Ag2SbAlS4 (I-4)

Ag2SbAlS4 was modelled from Ag2SbAlTe4 (I-4) by replacing Te by S.

Method
Our DFT code relaxed the cell in r2SCAN, with our DFT code's soft PAW datasets, plane waves to 500 eV, Gaussian smearing of 0.02 eV. A copy was also relaxed with the hybrid HSE06 (our DFT code) and PBEsol (our DFT code).

Computing times, on virtual CPUs of a shared AMD EPYC server
Method | k-points | One run
r2SCAN (our DFT code) | 6×6×6 | 51 s on 1 CPU
PBEsol (our DFT code) | 6×6×6 | 38 s on 1 CPU
HSE06 (our DFT code) | 3×3×3 | 57 s on 1 CPU
One run is the wall time to compute the 8-atom cell from scratch, at fixed geometry with those k-points, plus any analysis of its bands, orbitals and charges, which differs between methods. Semilocal runs correct the energies, forces and stresses of HSE06 (our DFT code) for a coarse k-mesh, and a single run's time leaves them out.

A machine-learned potential finds that this structure, once disturbed, distorts and gains at least 15 meV per atom. Spin-orbit coupling is left out of the properties listed below, though the crystal holds Sb. The formation energy's elemental references include the S8 molecule. The HSE06 k-mesh is coarse, which can put its gap about 0.05 eV off.

Properties
Property | Method and value
Band gap (eV) | r2SCAN gives 1.39, HSE06 gives 1.84, PBEsol gives 1.09
Formation energy (eV/atom) | r2SCAN gives −0.483, HSE06 gives −0.454, PBEsol gives −0.384
Volume per atom (Å³) | r2SCAN gives 24.15, HSE06 gives 24.38, PBEsol gives 23.36
Harmonic-mean electron mass (m_e) | r2SCAN gives 0.761, HSE06 gives 0.740, PBEsol gives 0.685
Harmonic-mean hole mass (m_e) | r2SCAN gives 0.73, HSE06 gives 0.77, PBEsol gives 0.68
Long-wavelength refractive index | r2SCAN gives 2.69, PBEsol gives 2.91

In r2SCAN the gap is indirect; the valence edge is mainly S p.

Stability
At 0 K, r2SCAN finds a vibration that is very soft or unstable, though BEEF-vdW in the program VASP finds no imaginary vibration at the zone centre.

Structure
{"space_group": "I-4 (No. 82)", "abc_angstrom": [5.82, 5.82, 11.41], "angles": [90, 90, 90], "sites": [["Al", "2b", 0, 0, 0.5], ["Ag", "2a", 0, 0, 0], ["Ag", "2d", 0.5, 0, 0.25], ["Sb", "2c", 0, 0.5, 0.25], ["S", "8g", 0.2809, 0.2646, 0.1114]]}